SnC2Si9 (P3)

This crystal was built from GeSi3 (P3; itself made from Si by substitution) by replacing Ge by Sn, then replacing 66.7% of the Sn by C in an ordered pattern.

Method
The geometry is from PBE (Quantum ESPRESSO, 80 Ry cutoff) under symmetry constraints. Single-point runs followed with the hybrid HSE06@PBE (GPAW). Values from the machine-learned potential MACE-MPA-0 follow a separate relaxation.

Computing times, on virtual CPUs of a shared server
Method | k-points | One run
PBE (Quantum ESPRESSO) | 5×5×4 | 4 min on 2 CPUs
HSE06@PBE (GPAW) | 3×3×2 | not given
MACE-MPA-0 | n/a | under 1 s on 1 CPU
One run is the wall time to compute the 12-atom cell from scratch, at fixed geometry with those k-points, plus any analysis of its bands, orbitals and charges, which differs between methods.

The HSE06@PBE k-mesh misses a band edge, which was reached by a step of 0.19 eV along the PBE bands. The formation energy's elemental references include diamond-cubic C.

Structure
The crystal is trigonal (P3). Its primitive cell in fractional coordinates:
a, b, c = 6.322, 6.322, 6.044 Å; α, β, γ = 90°, 90°, 120°
Si 0.6667 0.3333 0.8767
Si 0.939 0.6209 0.4397
Si 0.0285 0.6499 0.0522
Si 0.6819 0.061 0.4397
Si 0.6214 0.9715 0.0522
Si 0 0 0.9451
Si 0.3791 0.3181 0.4397
Si 0 0 0.5562
Si 0.3501 0.3786 0.0522
C 0.6667 0.3333 0.554
C 0.3333 0.6667 0.9835
Sn 0.3333 0.6667 0.6086

Stability
At 0 K, MACE-MPA-0 finds no imaginary vibration at the zone centre. In PBE it is unstable against its elements.

Properties
Method | Band gap (eV) | Formation energy (eV/atom) | Volume per atom (Å³) | Bulk modulus (GPa)
PBE | 0.63 | 0.121 | 17.44 | n/a
HSE06@PBE | 1.20 | n/a | n/a | n/a
MACE-MPA-0 | n/a | 0.203 | 17.55 | 67

In PBE the gap is indirect; the valence edge is mainly Si p and C p; the conduction edge is mainly Si p and Si s. The tight-binding model GFN1-xTB disagrees on the bulk modulus, giving 114 GPa.